Relaxed structures: PtNi3Ge2

The amount of Ga in PtNi3Ge2 was varied, by putting it in place of one Ge atom (next to 5 Ni and 4 Pt) in cells of 24 and 12 atoms. In each cell the atoms and the lattice relaxed.

PtNi3Ge2 (P4mm), relaxed in HSE06 (our DFT code):
{"group": "P4mm", "cell": {"a": 3.548, "c": 6.113}, "sites": [["Ge", "1a", 0, 0, 0.3894], ["Ge", "1b", 0.5, 0.5, 0.8935], ["Ni", "1a", 0, 0, 0.0059], ["Ni", "2c", 0, 0.5, 0.6478], ["Pt", "1b", 0.5, 0.5, 0.2842]]}

PtNi3Ge2 (P4mm), relaxed in HISS (our DFT code):
{"group": "P4mm", "cell": {"a": 3.527, "c": 6.081}, "sites": [["Ge", "1a", 0, 0, 0.3904], ["Ge", "1b", 0.5, 0.5, 0.8925], ["Ni", "1a", 0, 0, 0.0073], ["Ni", "2c", 0, 0.5, 0.6476], ["Pt", "1b", 0.5, 0.5, 0.2833]]}

PtNi3Ge2 (P4mm), relaxed in vdW-DF-cx (SIESTA):
{"group": "P4mm", "cell": {"a": 3.585, "c": 6.13}, "sites": [["Ge", "1a", 0, 0, 0.3858], ["Ge", "1b", 0.5, 0.5, 0.8977], ["Ni", "1a", 0, 0, 0.9947], ["Ni", "2c", 0, 0.5, 0.6497], ["Pt", "1b", 0.5, 0.5, 0.2909]]}

Ga substituting for Ge (next to 5 Ni and 4 Pt) in PtNi3Ge2 (P4mm), 12.5% Ga, relaxed in r2SCAN (our DFT code):
{"group": "I4mm", "cell": {"a": 7.12, "c": 12.218}, "sites": [["Ga", "2a", 0, 0, 0.1916], ["Ge", "2a", 0, 0, 0.6927], ["Ge", "4b", 0, 0.5, 0.1945], ["Ge", "8c", 0.2495, 0.2495, 0.9481], ["Ni", "2a", 0, 0, 0.4988], ["Ni", "2a", 0, 0, 0.9944], ["Ni", "4b", 0, 0.5, 0.0011], ["Ni", "8d", 0, 0.2495, 0.8241], ["Ni", "8d", 0, 0.2508, 0.3259], ["Pt", "8c", 0.2493, 0.2493, 0.144]]}

Ga substituting for Ge (next to 5 Ni and 4 Pt) in PtNi3Ge2 (P4mm), 12.5% Ga, relaxed in PBEsol (our DFT code):
{"group": "I4mm", "cell": {"a": 7.081, "c": 12.215}, "sites": [["Ga", "2a", 0, 0, 0.1915], ["Ge", "2a", 0, 0, 0.6925], ["Ge", "4b", 0, 0.5, 0.1942], ["Ge", "8c", 0.2495, 0.2495, 0.9485], ["Ni", "2a", 0, 0, 0.4989], ["Ni", "2a", 0, 0, 0.9946], ["Ni", "4b", 0, 0.5, 0.0009], ["Ni", "8d", 0, 0.2495, 0.824], ["Ni", "8d", 0, 0.2508, 0.3258], ["Pt", "8c", 0.2496, 0.2496, 0.144]]}

Ga substituting for Ge (next to 5 Ni and 4 Pt) in PtNi3Ge2 (P4mm), 12.5% Ga, relaxed in HSE06 (our DFT code):
{"group": "I4mm", "cell": {"a": 7.069, "c": 12.3}, "sites": [["Ga", "2a", 0, 0, 0.1922], ["Ge", "2a", 0, 0, 0.6946], ["Ge", "4b", 0, 0.5, 0.1959], ["Ge", "8c", 0.2497, 0.2497, 0.9469], ["Ni", "2a", 0, 0, 0.5023], ["Ni", "2a", 0, 0, 0.9971], ["Ni", "4b", 0, 0.5, 0.0045], ["Ni", "8d", 0, 0.2496, 0.8237], ["Ni", "8d", 0, 0.2508, 0.3252], ["Pt", "8c", 0.2495, 0.2495, 0.6417]]}

Ga substituting for Ge (next to 5 Ni and 4 Pt) in PtNi3Ge2 (P4mm), 12.5% Ga, relaxed in vdW-DF-cx (SIESTA):
{"group": "I4mm", "cell": {"a": 7.134, "c": 12.345}, "sites": [["Ga", "2a", 0, 0, 0.1917], ["Ge", "2a", 0, 0, 0.6921], ["Ge", "4b", 0, 0.5, 0.1943], ["Ge", "8c", 0.2491, 0.2491, 0.9488], ["Ni", "2a", 0, 0, 0.4973], ["Ni", "2a", 0, 0, 0.9939], ["Ni", "4b", 0, 0.5, 0.4999], ["Ni", "8d", 0, 0.2493, 0.8243], ["Ni", "8d", 0, 0.2506, 0.3261], ["Pt", "8c", 0.2491, 0.2491, 0.1442]]}

Ga substituting for Ge (next to 5 Ni and 4 Pt) in PtNi3Ge2 (P4mm), 25% Ga, relaxed in r2SCAN (our DFT code):
12
Lattice="-3.5524 -3.5524 0 -3.5524 3.5524 0 0 3.5524 -6.1226" pbc="T T T"
Ni -3.552 0 -6.05
Ge -5.329 1.776 -5.493
Ge -1.776 1.776 -5.493
Ni -3.552 1.777 -3.985
Ni -5.328 3.552 -3.985
Ni -1.777 3.552 -3.985
Ni -3.552 5.328 -3.985
Ge -3.552 0 -2.39
Ga -3.552 3.552 -2.337
Pt -5.329 1.776 -1.767
Pt -1.776 1.776 -1.767
Ni -3.552 0 -0.012

Ga substituting for Ge (next to 5 Ni and 4 Pt) in PtNi3Ge2 (P4mm), 25% Ga, relaxed in PBEsol (our DFT code):
12
Lattice="-3.5335 -3.5335 0 -3.5335 3.5335 0 0 3.5335 -6.1198" pbc="T T T"
Ni -3.534 0 -6.048
Ge -5.3 1.767 -5.495
Ge -1.767 1.767 -5.495
Ni -3.534 1.768 -3.982
Ni -5.299 3.534 -3.982
Ni -1.768 3.534 -3.982
Ni -3.534 5.299 -3.982
Ge -3.534 0 -2.386
Ga -3.534 3.534 -2.335
Pt -5.3 1.767 -1.766
Pt -1.767 1.767 -1.766
Ni -3.534 0 -0.011

Ga substituting for Ge (next to 5 Ni and 4 Pt) in PtNi3Ge2 (P4mm), 25% Ga, relaxed in HSE06 (our DFT code):
12
Lattice="-3.5228 -3.5228 0 -3.5228 3.5228 0 0 3.5228 -6.1829" pbc="T T T"
Ni -3.523 0 -6.152
Ge -5.284 1.761 -5.53
Ge -1.761 1.761 -5.53
Ni -3.523 1.761 -4.019
Ni -5.284 3.523 -4.019
Ni -1.761 3.523 -4.019
Ni -3.523 5.284 -4.019
Ge -3.523 0 -2.435
Ga -3.523 3.523 -2.377
Pt -5.284 1.761 -1.748
Pt -1.761 1.761 -1.748
Ni -3.523 0 -0.061

Ga substituting for Ge (next to 5 Ni and 4 Pt) in PtNi3Ge2 (P4mm), 25% Ga, relaxed in HISS (our DFT code):
12
Lattice="-3.5011 -3.5011 0 -3.5011 3.5011 0 0 3.5011 -6.1551" pbc="T T T"
Ni -3.501 0 -6.134
Ge -5.252 1.751 -5.499
Ge -1.751 1.751 -5.499
Ni -3.501 1.75 -4
Ni -5.252 3.501 -4
Ni -1.75 3.501 -4
Ni -3.501 5.252 -4
Ge -3.501 0 -2.43
Ga -3.501 3.501 -2.374
Pt -5.252 1.751 -1.733
Pt -1.751 1.751 -1.733
Ni -3.501 0 -0.068

Ga substituting for Ge (next to 5 Ni and 4 Pt) in PtNi3Ge2 (P4mm), 25% Ga, relaxed in vdW-DF-cx (SIESTA):
12
Lattice="-3.5576 -3.5576 0 -3.5576 3.5576 0 0 3.5576 -6.19" pbc="T T T"
Ni -3.558 0 -6.108
Ge -5.336 1.779 -5.562
Ge -1.779 1.779 -5.562
Ni -3.558 1.782 -4.03
Ni -5.333 3.558 -4.03
Ni -1.782 3.558 -4.03
Ni -3.558 5.333 -4.03
Ge -3.558 0 -2.414
Ga -3.558 3.558 -2.361
Pt -5.336 1.779 -1.787
Pt -1.779 1.779 -1.787
Ni -3.558 0 -0.003
